Relaxed structures: TaFe4Al3

One point defect at a time was put into TaFe4Al3: Al vacancy (next to 5 Al, 8 Fe and 1 Ta); Ta-on-Al antisite (next to 5 Al, 8 Fe and 1 Ta). The perfect cell has 32 atoms. Its lattice was held, and the atoms relaxed.

A neutral Al vacancy (next to 5 Al, 8 Fe and 1 Ta) in TaFe4Al3 (P4/mmm), 32-atom cell, spin-polarized, relaxed in r2SCAN (doubtful):
{"group": "I4mm", "cell": {"a": 6.036, "c": 22.329}, "sites": [["Al", "2a", 0, 0, 0.2591], ["Al", "2a", 0, 0, 0.3751], ["Al", "2a", 0, 0, 0.6283], ["Al", "2a", 0, 0, 0.7466], ["Al", "2a", 0, 0, 0.8726], ["Al", "4b", 0, 0.5, 0.125], ["Al", "4b", 0, 0.5, 0.2498], ["Al", "4b", 0, 0.5, 0.3726], ["Fe", "8c", 0.2146, 0.2146, 0.1839], ["Fe", "8c", 0.2463, 0.2463, 0.809], ["Fe", "8c", 0.2486, 0.2486, 0.9358], ["Fe", "8c", 0.2498, 0.2498, 0.0685], ["Ta", "2a", 0, 0, 0.003], ["Ta", "2a", 0, 0, 0.5019], ["Ta", "4b", 0, 0.5, 0.0005]]}

A neutral Al vacancy (next to 5 Al, 8 Fe and 1 Ta) in TaFe4Al3 (P4/mmm), 32-atom cell, spin-polarized, relaxed in PBEsol (doubtful):
{"group": "I4mm", "cell": {"a": 5.838, "c": 22.773}, "sites": [["Al", "2a", 0, 0, 0.2592], ["Al", "2a", 0, 0, 0.3733], ["Al", "2a", 0, 0, 0.6294], ["Al", "2a", 0, 0, 0.7477], ["Al", "2a", 0, 0, 0.8726], ["Al", "4b", 0, 0.5, 0.1246], ["Al", "4b", 0, 0.5, 0.2511], ["Al", "4b", 0, 0.5, 0.3718], ["Fe", "8c", 0.2137, 0.2137, 0.184], ["Fe", "8c", 0.2456, 0.2456, 0.8111], ["Fe", "8c", 0.2494, 0.2494, 0.0658], ["Fe", "8c", 0.2496, 0.2496, 0.9364], ["Ta", "2a", 0, 0, 0.0025], ["Ta", "2a", 0, 0, 0.5021], ["Ta", "4b", 0, 0.5, 0.0003]]}

A neutral Ta-on-Al antisite (next to 5 Al, 8 Fe and 1 Ta) in TaFe4Al3 (P4/mmm), 32-atom cell, spin-polarized, relaxed in r2SCAN (doubtful):
{"group": "I4mm", "cell": {"a": 6.036, "c": 22.329}, "sites": [["Al", "2a", 0, 0, 0.2522], ["Al", "2a", 0, 0, 0.3718], ["Al", "2a", 0, 0, 0.6288], ["Al", "2a", 0, 0, 0.7502], ["Al", "2a", 0, 0, 0.8716], ["Al", "4b", 0, 0.5, 0.1281], ["Al", "4b", 0, 0.5, 0.2509], ["Al", "4b", 0, 0.5, 0.3721], ["Fe", "8c", 0.249, 0.249, 0.8091], ["Fe", "8c", 0.2491, 0.2491, 0.4332], ["Fe", "8c", 0.2499, 0.2499, 0.5638], ["Fe", "8c", 0.25, 0.25, 0.6937], ["Ta", "2a", 0, 0, 0.1298], ["Ta", "2a", 0, 0, 0.4991], ["Ta", "2a", 0, 0, 0.9967], ["Ta", "4b", 0, 0.5, 0.4992]]}

A neutral Ta-on-Al antisite (next to 5 Al, 8 Fe and 1 Ta) in TaFe4Al3 (P4/mmm), 32-atom cell, spin-polarized, relaxed in PBEsol:
{"group": "I4mm", "cell": {"a": 5.838, "c": 22.773}, "sites": [["Al", "2a", 0, 0, 0.2518], ["Al", "2a", 0, 0, 0.3711], ["Al", "2a", 0, 0, 0.6284], ["Al", "2a", 0, 0, 0.7511], ["Al", "2a", 0, 0, 0.8709], ["Al", "4b", 0, 0.5, 0.1289], ["Al", "4b", 0, 0.5, 0.2504], ["Al", "4b", 0, 0.5, 0.3712], ["Fe", "8c", 0.2481, 0.2481, 0.6903], ["Fe", "8c", 0.2495, 0.2495, 0.4351], ["Fe", "8c", 0.2495, 0.2495, 0.5636], ["Fe", "8c", 0.25, 0.25, 0.311], ["Ta", "2a", 0, 0, 0.1313], ["Ta", "2a", 0, 0, 0.4986], ["Ta", "2a", 0, 0, 0.9972], ["Ta", "4b", 0, 0.5, 0.4992]]}
